Tetragonal Pt2AgCu5 from first principles

The starting structure is that of PtCu3 (Pm-3m), with 1/6 of the Cu replaced by Ag in one ordered arrangement.

Structure relaxed by r2SCAN in our DFT code. Also run on that structure: the hybrid HSE06 (our DFT code) and the hybrid HISS+SOC (our DFT code). Relaxed separately: PBEsol (our DFT code).

Computing times, on virtual CPUs of a shared Intel Xeon server
Method | k-points | One run
r2SCAN (our DFT code) | 10×10×6 | 2.3 min on 1 CPU
r2SCAN (VASP) | 10×10×6 | not given
PBEsol (our DFT code) | 10×10×6 | 88 s on 1 CPU
MS1 (VASP) | 10×10×6 | not given
r2SCAN+SOC (our DFT code) | 10×10×6 | 3.2 min on 2 CPUs
HSE06 (our DFT code) | 8×8×5 | 1.7 min on 6 CPUs
HISS+SOC (our DFT code) | 8×8×5 | 7.1 min on 16 CPUs
One run is the wall time to compute the 8-atom cell from scratch, at fixed geometry with those k-points, plus any analysis of its bands, orbitals and charges, which differs between methods.

HSE06 tends to make a metal's bands too wide and its moments too large, so a GGA is often nearer to measurement. HISS+SOC tends to make a metal's bands too wide and its moments too large, so a GGA is often nearer to measurement. HISS is a doubly range-separated hybrid on PBE, with exact exchange only at middle range. The density of states is a broadened average over interpolated bands, and can be 20% or more from the value at the Fermi level itself.

data_Pt2AgCu5
_symmetry_space_group_name_H-M 'P4/mmm'
_symmetry_Int_Tables_number 123
_cell_length_a 3.857
_cell_length_b 3.857
_cell_length_c 7.096
_cell_angle_alpha 90
_cell_angle_beta 90
_cell_angle_gamma 90
loop_
_atom_site_label
_atom_site_fract_x
_atom_site_fract_y
_atom_site_fract_z
Cu1 0 0.5 0.2414
Cu2 0.5 0.5 0
Ag1 0.5 0.5 0.5
Pt1 0 0 0
Pt2 0 0 0.5

At 0 K, PBEsol finds an imaginary vibration in a supercell of 256 atoms, which may only come from too few k-points.

Formation energy (eV/atom): r2SCAN gives −0.092, PBEsol gives −0.069
Volume per atom (Å³): r2SCAN gives 13.19, PBEsol gives 12.97
Bulk modulus (GPa): PBEsol gives 190
Density of states at E_F (states/eV per atom): r2SCAN gives 0.38, HSE06 gives 0.28, PBEsol gives 0.41, HISS+SOC gives 0.23
Shear modulus (GPa): PBEsol gives 60
Debye temperature from elasticity (K): PBEsol gives 305
Highest phonon at Γ (cm⁻¹): PBEsol gives 234

It has no band gap in r2SCAN. It has none in HSE06 or HISS+SOC either. The force field EAM disagrees on the shear modulus, giving 40 GPa.